Relaxed structures: Sr2TiGeO6

In Sr2TiGeO6, one O atom in 24 was replaced by N, P or Cl. All runs used one cell of 40 atoms, in which the atoms and the lattice relaxed.

N substituting for O in Sr2TiGeO6 (Fm-3m), 1 in 24, spin-polarized, relaxed in PBEsol:
{"group": "P4mm", "cell": {"a": 7.706, "c": 7.695}, "sites": [["Ge", "1a", 0, 0, 0.9995], ["Ge", "1b", 0.5, 0.5, 0.9991], ["Ge", "2c", 0, 0.5, 0.4999], ["N", "1b", 0.5, 0.5, 0.246], ["O", "1a", 0, 0, 0.2466], ["O", "1a", 0, 0, 0.7531], ["O", "1b", 0.5, 0.5, 0.7572], ["O", "2c", 0, 0.5, 0.2538], ["O", "2c", 0, 0.5, 0.7463], ["O", "4e", 0, 0.2464, 0.9998], ["O", "4e", 0, 0.253, 0.4999], ["O", "4f", 0.2458, 0.5, 0.5019], ["O", "4f", 0.2508, 0.5, 0.9996], ["Sr", "4d", 0.2474, 0.2474, 0.2495], ["Sr", "4d", 0.2508, 0.2508, 0.75], ["Ti", "1a", 0, 0, 0.5018], ["Ti", "1b", 0.5, 0.5, 0.4939], ["Ti", "2c", 0, 0.5, 0.9999]]}

P substituting for O in Sr2TiGeO6 (Fm-3m), 1 in 24, spin-polarized, relaxed in PBEsol:
{"group": "P4mm", "cell": {"a": 7.71, "c": 7.978}, "sites": [["Ge", "1a", 0, 0, 0.001], ["Ge", "1b", 0.5, 0.5, 0.9748], ["Ge", "2c", 0, 0.5, 0.5019], ["O", "1a", 0, 0, 0.2476], ["O", "1a", 0, 0, 0.7533], ["O", "1b", 0.5, 0.5, 0.7531], ["O", "2c", 0, 0.5, 0.2559], ["O", "2c", 0, 0.5, 0.7458], ["O", "4e", 0, 0.2448, 0.0021], ["O", "4e", 0, 0.2512, 0.5001], ["O", "4f", 0.2444, 0.5, 0.5148], ["O", "4f", 0.2472, 0.5, 0.9793], ["P", "1b", 0.5, 0.5, 0.2419], ["Sr", "4d", 0.2363, 0.2363, 0.2529], ["Sr", "4d", 0.2474, 0.2474, 0.7512], ["Ti", "1a", 0, 0, 0.5093], ["Ti", "1b", 0.5, 0.5, 0.5219], ["Ti", "2c", 0, 0.5, 0.9943]]}

Cl substituting for O in Sr2TiGeO6 (Fm-3m), 1 in 24, relaxed in PBEsol:
40
Lattice="-0.0026 7.6981 -0.0236 0.0019 -0.0236 7.7118 7.9456 -0.0027 0.002" pbc="T T T"
O 1.954 7.618 0.042
Ti 3.997 7.671 -0.003
Ge 7.93 7.683 -0.014
O 5.925 3.795 0.174
Sr 1.99 1.855 1.814
Sr 5.965 5.87 1.802
O 7.903 -0.003 1.894
Sr 5.961 1.882 1.868
O 0.154 3.843 1.923
O 3.802 3.842 1.885
Sr 1.982 5.788 1.884
O 4.02 0.001 1.951
O 5.973 4.177 3.577
O 2.015 0.229 3.823
O 4.296 1.906 3.826
O 7.593 1.949 3.83
Ti 4.193 3.885 3.803
Ge 7.714 3.876 3.81
O 0.202 5.753 3.841
O 3.752 5.798 3.835
Ge 3.984 0.012 3.857
Ti 7.922 0.01 3.853
O 5.931 7.464 3.874
Cl 1.961 3.516 4.107
O 7.631 3.851 5.74
O 0.051 -0.015 5.825
O 3.93 -0.017 5.766
Sr 5.949 1.857 5.828
O 4.25 3.861 5.776
Sr 1.991 5.835 5.813
Sr 5.962 5.806 5.804
Sr 2.001 1.673 6.014
O 2.019 3.861 7.495
O 5.995 0.015 7.677
O 0.059 1.857 7.703
O 3.923 1.918 7.7
Ge 3.984 3.821 7.678
Ti 7.92 3.826 7.677
O 4.028 5.721 7.692
O 7.892 5.781 7.688
